Relaxed structures: MnFe2Co

In MnFe2Co, every Fe atom was replaced by Ni, Ru, Pd or Pt. Each began in the structure of MnFe2Co, and the atoms and the lattice relaxed within its symmetry.

MnFe2Co (I4/mmm), spin-polarized, relaxed in HISS (doubtful):
{"group": "I4/mmm", "cell": {"a": 3.58, "c": 8.543}, "sites": [["Co", "2b", 0, 0, 0.5], ["Fe", "4d", 0, 0.5, 0.25], ["Mn", "2a", 0, 0, 0]]}

MnFe2Co (I4/mmm), spin-polarized, relaxed in HSE06 (doubtful):
{"group": "I4/mmm", "cell": {"a": 3.564, "c": 8.379}, "sites": [["Co", "2b", 0, 0, 0.5], ["Fe", "4d", 0, 0.5, 0.25], ["Mn", "2a", 0, 0, 0]]}

MnRu2Co (I4/mmm), held on the lattice of MnFe2Co, spin-polarized, relaxed in PBEsol (doubtful):
{"group": "I4/mmm", "cell": {"a": 3.471, "c": 6.996}, "sites": [["Co", "2b", 0, 0, 0.5], ["Mn", "2a", 0, 0, 0], ["Ru", "4d", 0, 0.5, 0.25]]}
